YTi2Ni9 (R-3m)

YTi2Ni9 was built from YZr2Ni9 (R-3m) by replacing Zr by Ti.

Method
The DFT code relaxed the cell in r2SCAN, with the DFT code's soft PAW datasets, plane waves to 500 eV, Gaussian smearing of 0.1 eV. A copy was also relaxed with the hybrid HSE06 and PBEsol.

Computing times, on virtual CPUs of a shared AMD EPYC server
Method | k-points | One run
r2SCAN | 8×8×8 | 2.1 min on 1 CPU
PBEsol | 8×8×8 | 83 s on 1 CPU
r2SCAN (second run) | 8×8×8 | 76 s on 1 CPU
HSE06 | 8×8×8 | 2.2 min on 16 CPUs
HISS | 8×8×8 | 2.2 min on 16 CPUs
One run is the wall time to compute the 12-atom cell from scratch, at fixed geometry with those k-points, plus any analysis of its bands, orbitals and charges, which differs between methods.

The properties listed below are for a state with no moment on Ni. HSE06 tends to make a metal's bands too wide and its moments too large, so a GGA is often nearer to measurement. The density of states is a broadened average over interpolated bands, and can be 20% or more from the value at the Fermi level itself.

Structure
The crystal is trigonal (R-3m). Its primitive cell in POSCAR format:
YTi2Ni9
1.0
-4.7582 0 0
2.3791 -4.1207 0
2.3791 1.3736 7.7239
Ni Y Ti
9 1 2
Direct
0 0.5 0.5
0.6676 0.3338 0.0014
0.3324 0.6662 0.9986
0.3285 0.4101 0.7386
0.6715 0.5899 0.2614
0.3285 0.9184 0.7386
0.6715 0.0816 0.2614
0.8202 0.4101 0.7386
0.1798 0.5899 0.2614
0 0 0
0.2848 0.1424 0.4271
0.7152 0.8576 0.5729

Properties
Property | Method and value
Formation energy (eV/atom) | r2SCAN gives −0.328, HSE06 gives −0.219, PBEsol gives −0.374
Volume per atom (Å³) | r2SCAN gives 12.62, HSE06 gives 12.62, PBEsol gives 12.46
Bulk modulus (GPa) | r2SCAN gives 186, PBEsol gives 189
Density of states within 0.4 eV of E_F (states/eV per atom) | r2SCAN gives 1.07, HSE06 gives 0.66, PBEsol gives 1.12
Shear modulus (GPa) | r2SCAN gives 76, PBEsol gives 78
Debye temperature from elasticity (K) | r2SCAN gives 446, PBEsol gives 452

It has no band gap in r2SCAN, and the states at the Fermi level are mainly Ni d. It has none in HSE06 or HISS either.

Stability
At 0 K, PBEsol finds no imaginary vibration at the zone centre.